Relaxed structures: Fe3Al2Si3

In Fe3Al2Si3, one Al atom in 8 (15-fold site) was replaced by Co or Se. All runs used one cell of 32 atoms, in which the atoms and the lattice relaxed.

Fe3Al2Si3 (P-1), relaxed in PBEsol (GPAW):
{"group": "P-1", "cell": {"a": 4.574, "b": 6.287, "c": 7.413, "alpha": 101.88, "beta": 106.76, "gamma": 100.57}, "sites": [["Al", "2i", 0.0531, 0.6457, 0.2731], ["Al", "2i", 0.4134, 0.6747, 0.0513], ["Fe", "2i", 0.0393, 0.2929, 0.4148], ["Fe", "2i", 0.1347, 0.3176, 0.0566], ["Fe", "2i", 0.3636, 0.0282, 0.2324], ["Si", "2i", 0.1805, 0.9762, 0.8861], ["Si", "2i", 0.2768, 0.0444, 0.534], ["Si", "2i", 0.4565, 0.5872, 0.6524]]}

Co substituting for Al (15-fold site) in Fe3Al2Si3 (P-1), 1 in 8, spin-polarized, relaxed in r2SCAN (VASP):
32
Lattice="-3.3716 -6.1739 0.0341 2.4941 -1.9088 6.7941 -5.7513 6.1445 0.0249" pbc="T T T"
Fe -3.267 -4.33 0.432
Al -6.954 -2.108 0.378
Fe -4.451 1.852 0.406
Al -2.42 -2.136 0.464
Si -5.63 -0.086 0.813
Si -1.086 -0.103 0.767
Fe -7.968 -0.296 1.629
Fe -3.405 -0.252 1.594
Co -4.503 -2.802 1.889
Al -5.643 3.43 1.886
Si -3.24 1.922 2.34
Si -2.125 -4.28 2.402
Fe -1.018 1.003 2.817
Fe -5.587 0.99 2.855
Si -6.735 -1.16 3.236
Si -2.174 -1.16 3.188
Si -4.453 -0.824 3.594
Si 0.104 -0.764 3.625
Fe -1.039 -2.919 3.994
Fe -5.612 -2.959 4.055
Si -3.336 -3.798 4.453
Si -4.52 2.342 4.454
Al -0.98 -5.363 4.965
Al -2.164 0.772 4.966
Fe -3.22 -1.65 5.239
Fe 1.346 -1.633 5.221
Si -0.976 -1.83 6.037
Si -5.55 -1.855 6.077
Fe -2.165 -3.759 6.433
Fe -3.385 2.38 6.439
Al -4.24 0.174 6.482
Al 0.334 0.191 6.518

Co substituting for Al (15-fold site) in Fe3Al2Si3 (P-1), 1 in 8, spin-polarized, relaxed in PBEsol (GPAW) (doubtful):
32
Lattice="-3.3741 -6.1442 0.0304 2.5044 -1.9001 6.8165 -5.7651 6.1202 0.0224" pbc="T T T"
Fe -3.256 -4.322 0.419
Al -6.95 -2.1 0.392
Fe -4.462 1.843 0.405
Al -2.451 -2.145 0.516
Si -5.63 -0.095 0.831
Si -1.092 -0.112 0.784
Fe -7.987 -0.293 1.632
Fe -3.407 -0.245 1.588
Co -4.64 -2.677 1.867
Al -5.646 3.425 1.904
Si -3.205 1.952 2.324
Si -2.127 -4.249 2.398
Fe -1.03 1.041 2.819
Fe -5.591 0.997 2.86
Si -6.736 -1.21 3.205
Si -2.167 -1.164 3.184
Si -4.46 -0.87 3.572
Si 0.118 -0.72 3.651
Fe -1.038 -2.918 4.006
Fe -5.627 -2.976 4.106
Si -3.345 -3.767 4.455
Si -4.522 2.322 4.467
Al -0.972 -5.36 4.97
Al -2.173 0.762 4.975
Fe 1.355 -1.626 5.243
Fe -3.208 -1.637 5.254
Si -0.95 -1.812 6.037
Si -5.545 -1.845 6.084
Fe -2.148 -3.731 6.42
Al -4.246 0.177 6.495
Fe -3.387 2.369 6.469
Al 0.365 0.2 6.578
